Monoclinic Zr2TiSe4Te2 from first principles

Zr2TiSe4Te2 was modelled from Hf2TiSe4Te2 (C2/m; itself made from HfSe2 by substitution) by replacing Hf by Zr.

We optimised the atoms and lattice with plane-wave r2SCAN+D3(BJ), keeping the symmetry. For comparison we relaxed it with the hybrid HSE06+D3(BJ) and rVV10.

Computing times, on virtual CPUs of a shared AMD EPYC server
Method | k-points | One run
r2SCAN+D3(BJ) | 8×8×4 | 2.5 min on 1 CPU
rVV10 | 8×8×4 | 87 s on 1 CPU
HSE06+D3(BJ) | 8×8×4 | 58 s on 8 CPUs
One run is the wall time to compute the 9-atom cell from scratch, at fixed geometry with those k-points, plus any analysis of its bands, orbitals and charges, which differs between methods.

HSE06+D3(BJ): In tests on layered crystals, this functional made a layer's own lattice about 1% too small, and put the layers about 3% too close. HSE06+D3(BJ) tends to make a metal's bands too wide and its moments too large, so a GGA is often nearer to measurement. The density of states is a broadened average over interpolated bands, and can be 20% or more from the value at the Fermi level itself.

Formation energy (eV/atom): r2SCAN+D3(BJ) gives −1.290, HSE06+D3(BJ) gives −1.264, rVV10 gives −1.060
Volume per atom (Å³): r2SCAN+D3(BJ) gives 26.38, HSE06+D3(BJ) gives 24.25, rVV10 gives 26.94
Bulk modulus (GPa): rVV10 gives 31
Density of states at E_F (states/eV per atom): r2SCAN+D3(BJ) gives 0.21, HSE06+D3(BJ) gives 0.14, rVV10 gives 0.29
Shear modulus (GPa): rVV10 gives 19
Highest phonon at Γ (cm⁻¹): r2SCAN+D3(BJ) gives 269, rVV10 gives 247

It has no band gap in r2SCAN+D3(BJ), and the states at the Fermi level are mainly Ti d and Zr d. It has none in HSE06+D3(BJ) either.

At 0 K, r2SCAN+D3(BJ) finds no imaginary vibration at the zone centre.

The crystal is monoclinic (C2/m). Its primitive cell in POSCAR format:
Zr2TiSe4Te2
1.0
0 -3.7622 0
-7.3246 1.8811 -0.0672
2.7211 0 -8.5895
Ti Se Te Zr
1 4 2 2
Direct
0 0 0
0.8179 0.6359 0.8745
0.1821 0.3641 0.1255
0.4731 0.9463 0.1807
0.5269 0.0537 0.8193
0.8669 0.7338 0.4506
0.1331 0.2662 0.5494
0.6594 0.3189 0.3202
0.3406 0.6811 0.6798